Magnetic moments of FeAu2F8 (P21/c)

The starting structure is that of MgAu2F8 (P21/c), with Mg replaced by Fe.

Method
VASP relaxed the atoms and the lattice in PBE+U, with PBE PAW potentials (F, Fe_pv, Au), a 520 eV cutoff, Gaussian smearing of 0.05 eV, U = 5.3 eV on Fe d and 4×4×2 k-points along the computed cell's own vectors. r2SCAN was run once at that geometry, with no U, from the same starting spins. The spins are collinear and spin–orbit coupling is left out, so no moment has an orbital part. An atom's moment is the part within a sphere round it, so the atoms' moments needn't add up to the cell's. In a test, such moments on V to Ni lay typically 0.2 to 0.4 μB from measured ordered moments. In a test, a search of spin orders like the one below ended with antiparallel spins for three in four known antiferromagnets, and with parallel ones for seven in eight ferromagnets.

Computing times, on virtual CPUs of a shared Intel Xeon server
Method | k-points | Work | Runs | Total CPU time
PBE+U (VASP) | 4×4×2 | 1 cell of 22 atoms, relaxed | 4 | 6.2 h
r2SCAN (VASP) | 4×4×2 | 1 cell of 22 atoms, fixed geometry | 1 | 2.1 h
A total includes any relaxation, mostly from another method's geometry, and further runs for band edges, spin states, other properties or references, whose cells and meshes can differ.

The PBE+U formation energy is against the pure elements, each relaxed by the same method but with no U on Fe. It includes the fitted corrections of Wang et al. (2021) that the Materials Project uses: −0.462 eV for each F and −2.256 eV for each Fe. In a test on known compounds, such values lay typically 0.05 eV per atom from measured enthalpies, and over 0.18 in one case of ten. It doesn't show whether the crystal is stable against other compounds.

Structure
The crystal is monoclinic, P21/c (No. 14), with a = 5.647 Å, b = 5.833 Å, c = 11.252 Å, β = 109.7°. These and the sites are of the conventional cell, and the computed one has 22 atoms.

Element | Site | Position | Spin moment in PBE+U (μB) | Spin moment in r2SCAN (μB)
F | 4e | 0.5674, 0.3564, 0.1813 | 0.02 | 0.03
F | 4e | 0.1663, 0.1895, 0.4698 | 0.02 | 0.03
F | 4e | 0.3420, 0.7724, 0.0608 | 0.02 | 0.04
F | 4e | 0.0651, 0.2758, 0.2174 | 0.00 | −0.02
Fe | 2d | 1/2, 0, 1/2 | 3.81 | 3.93
Au | 4e | 0.1351, 0.7718, 0.1736 | 0.00 | −0.09

Results
Property | Method and value
Net spin moment of the 22-atom cell | PBE+U gives 8.00 μB, r2SCAN gives 8.01 μB
Formation energy | PBE+U gives −1.747 eV/atom
Volume | PBE+U gives 15.86 Å³ per atom

In PBE+U the state given has parallel spins, and a gap at the computed k-points. Its spins started with sizes of 5 μB on Fe. The crystal was first relaxed from a start with parallel spins, and one other pattern of signs was then tried at that geometry. The first state is the one given. The other had antiparallel spins that cancel, and lay within 1 meV per atom of Fe of it, above or below. So small a difference leaves the true order open. The relaxation kept the symmetry of the atoms and their starting spins. Any distortions of under 0.02 Å were then averaged out.